Relaxed structures: NaCuSe

In strained NaCuSe, one Cu atom in 8 was replaced by Ni or Cd. All runs used one cell of 24 atoms, in which the atoms and the lattice normal to the strained plane relaxed.

NaCuSe (Cmme), under +0.8% of biaxial strain in the (110) plane, relaxed in PBE (VASP):
{"group": "Cmme", "cell": {"a": 5.754, "b": 5.853, "c": 6.953}, "sites": [["Cu", "4b", 0.25, 0, 0.5], ["Na", "4g", 0, 0.25, 0.8367], ["Se", "4g", 0, 0.25, 0.279]]}

Ni substituting for Cu in NaCuSe (Cmme), under +0.8% of biaxial strain in the (110) plane, 1 in 8, spin-polarized, relaxed in PBE (VASP):
{"group": "F222", "cell": {"a": 11.463, "b": 11.706, "c": 13.906}, "sites": [["Cu", "4a", 0, 0, 0], ["Cu", "8e", 0.2491, 0, 0.5], ["Cu", "8f", 0, 0.2486, 0.5], ["Cu", "8h", 0.25, 0.25, 0.0028], ["Na", "16k", 0.1249, 0.1247, 0.169], ["Na", "16k", 0.126, 0.1259, 0.6685], ["Ni", "4b", 0, 0, 0.5], ["Se", "16k", 0.1228, 0.1227, 0.391], ["Se", "16k", 0.125, 0.1253, 0.8898]]}

Cd substituting for Cu in NaCuSe (Cmme), under +0.8% of biaxial strain in the (110) plane, 1 in 8, relaxed in PBE (VASP):
{"group": "F222", "cell": {"a": 11.706, "b": 11.87, "c": 13.906}, "sites": [["Cd", "4a", 0, 0, 0], ["Cu", "4b", 0, 0, 0.5], ["Cu", "8e", 0.2426, 0, 0.5], ["Cu", "8f", 0, 0.2426, 0.5], ["Cu", "8h", 0.25, 0.25, 0.5005], ["Na", "16k", 0.1228, 0.1228, 0.3314], ["Na", "16k", 0.1273, 0.1282, 0.8284], ["Se", "16k", 0.1259, 0.1254, 0.6099], ["Se", "16k", 0.1312, 0.1321, 0.1165]]}
